Trigonal Ta2Nb4Al7 from first principles

Ta2Nb4Al7 was modelled from Ta6Al7 (R-3m) by replacing 66.7% of the Ta by Nb in an ordered pattern.

We optimised the atoms and lattice with plane-wave r2SCAN in VASP, keeping the symmetry. For comparison we relaxed it with PBEsol (GPAW) and the machine-learned potential SevenNet-l3i5.

Computing times, on virtual CPUs of a shared Intel Xeon server
Method | k-points | One run
r2SCAN (VASP) | 8×8×8 | not given
r2SCAN (GPAW) | 8×8×8 | 11 min on 8 CPUs
PBEsol (GPAW) | 8×8×8 | 3.4 min on 8 CPUs
MVS (VASP) | 8×8×8 | not given
SevenNet-l3i5 | n/a | under 1 s on 1 CPU
PBEsol+DMFT (w2dynamics) | 8×8×8 | not given
One run is the wall time to compute the 13-atom cell from scratch, at fixed geometry with those k-points, plus any analysis of its bands, orbitals and charges, which differs between methods. DMFT's k-points and times are for primitive cells, which can have fewer atoms, and one run covers its bands and all the iterations of its loop.

The density of states is a broadened average over interpolated bands, and can be 20% or more from the value at the Fermi level itself. The k-mesh alone can make changes of about 3% in the density of states, so its trend here is hardly resolved.

data_Ta2Nb4Al7
_symmetry_space_group_name_H-M 'R-3m'
_symmetry_Int_Tables_number 166
_cell_length_a 5.145
_cell_length_b 5.145
_cell_length_c 27.601
_cell_angle_alpha 90
_cell_angle_beta 90
_cell_angle_gamma 120
loop_
_atom_site_label
_atom_site_fract_x
_atom_site_fract_y
_atom_site_fract_z
Al1 0 0 0
Al2 0.3376 0.1688 0.0782
Nb1 0 0 0.1654
Nb2 0 0 0.3524
Ta1 0 0 0.4537

At 0 K, SevenNet-l3i5 finds no imaginary vibration in a supercell of 52 atoms.

Property | r2SCAN | PBEsol | SevenNet-l3i5
Formation energy (eV/atom) | −0.364 | −0.285 | −0.314
Volume per atom (Å³) | 16.22 | 16.06 | 16.54
Bulk modulus (GPa) | n/a | n/a | 158
Density of states within 0.4 eV of E_F (states/eV per atom) | 0.57 | 0.60 | n/a

It has no band gap in r2SCAN, and the states at the Fermi level are mainly Nb d and Ta d. Dynamical mean-field theory (PBEsol+DMFT in w2dynamics; U = 3 eV and J = 0.48 eV on Nb d) describes the paramagnet at 600 K. Such results depend on U and J. The paramagnet is a Fermi liquid. It has a mass enhancement of 1.1 and no large unscreened d moment.